Relaxed structures: Ta2NbCN2

Biaxial strain was applied to Ta2NbCN2 in the (001) plane. Positive strain is tensile. Indices refer to the conventional cell of the ordered crystal (Imm2). The atoms and the rest of the lattice relaxed, so that the only stress is the imposed one.

Ta2NbCN2 (Imm2), -2% biaxial strain in the (001) plane, relaxed in PBE (VASP):
{"group": "Imm2", "cell": {"a": 5.754, "b": 9.047, "c": 5.301}, "sites": [["C", "4c", 0.2495, 0.5, 0.6406], ["N", "8e", 0.2496, 0.195, 0.5558], ["Nb", "4d", 0, 0.1663, 0.2503], ["Ta", "4c", 0.2497, 0.5, 0.2464], ["Ta", "4d", 0, 0.3327, 0.7512]]}

Ta2NbCN2 (Imm2), -1% biaxial strain in the (001) plane, relaxed in PBE (VASP):
{"group": "Imm2", "cell": {"a": 5.812, "b": 9.139, "c": 5.262}, "sites": [["C", "4c", 0.2493, 0, 0.641], ["N", "8e", 0.2496, 0.3048, 0.5567], ["Nb", "4d", 0, 0.3343, 0.2503], ["Ta", "4c", 0.2496, 0, 0.2442], ["Ta", "4d", 0, 0.1667, 0.7511]]}

Ta2NbCN2 (Imm2), +1% biaxial strain in the (001) plane, relaxed in PBE (VASP):
{"group": "Imm2", "cell": {"a": 5.93, "b": 9.324, "c": 5.186}, "sites": [["C", "4c", 0.249, 0, 0.6419], ["N", "8e", 0.2495, 0.3048, 0.5584], ["Nb", "4d", 0, 0.3353, 0.2502], ["Ta", "4c", 0.2495, 0, 0.2402], ["Ta", "4d", 0, 0.1657, 0.751]]}

Ta2NbCN2 (Imm2), +2% biaxial strain in the (001) plane, relaxed in PBE (VASP):
{"group": "Imm2", "cell": {"a": 5.988, "b": 9.416, "c": 5.148}, "sites": [["C", "4c", 0.2488, 0, 0.6423], ["N", "8e", 0.2495, 0.305, 0.5592], ["Nb", "4d", 0, 0.3358, 0.2501], ["Ta", "4c", 0.2495, 0, 0.2382], ["Ta", "4d", 0, 0.1654, 0.751]]}

Ta2NbCN2 (Imm2), +2% biaxial strain in the (001) plane, other dimensions held, relaxed in PBE (VASP):
{"group": "Imm2", "cell": {"a": 5.988, "b": 9.416, "c": 5.223}, "sites": [["C", "4c", 0.2487, 0, 0.6406], ["N", "8e", 0.2495, 0.3055, 0.5591], ["Nb", "4d", 0, 0.3356, 0.2503], ["Ta", "4c", 0.2496, 0, 0.2397], ["Ta", "4d", 0, 0.1656, 0.7512]]}
